MoReS3Se (Pmn21)

The starting structure is that of MoS2 (P6_3/mmc), with 1/4 of the S replaced by Se and 1/2 of the Mo replaced by Re in one ordered arrangement.

We optimised the atoms and lattice with plane-wave PBE+D3(BJ) in VASP, keeping the symmetry.

Computing times, on virtual CPUs of a shared server
Method | k-points | One run
PBE+D3(BJ) (VASP) | 11×6×3 | 3.5 min on 2 CPUs
r2SCAN+rVV10 (VASP) | 11×6×3 | 4.5 min on 4 CPUs
One run is the wall time to compute the 12-atom cell from scratch, at fixed geometry with those k-points, plus any analysis of its bands, orbitals and charges, which differs between methods.

The density of states is a broadened average over interpolated bands, and can be 20% or more from the value at the Fermi level itself. The formation energy's elemental references include the S8 molecule.

data_MoReS3Se
_symmetry_space_group_name_H-M 'Pmn21'
_symmetry_Int_Tables_number 31
_cell_length_a 3.146
_cell_length_b 5.453
_cell_length_c 12.318
_cell_angle_alpha 90
_cell_angle_beta 90
_cell_angle_gamma 90
loop_
_atom_site_label
_atom_site_fract_x
_atom_site_fract_y
_atom_site_fract_z
S1 0 0.5857 0.1169
S2 0 0.9157 0.6234
S3 0 0.9148 0.871
Se1 0 0.5848 0.3943
Mo1 0 0.5669 0.747
Re1 0 0.9039 0.2474

Property | PBE+D3(BJ)
Formation energy (eV/atom) | −0.626
Volume per atom (Å³) | 17.61
Density of states within 0.4 eV of E_F (states/eV per atom) | 0.43

It has no band gap in PBE+D3(BJ), and the states at the Fermi level are mainly Re d and Mo d.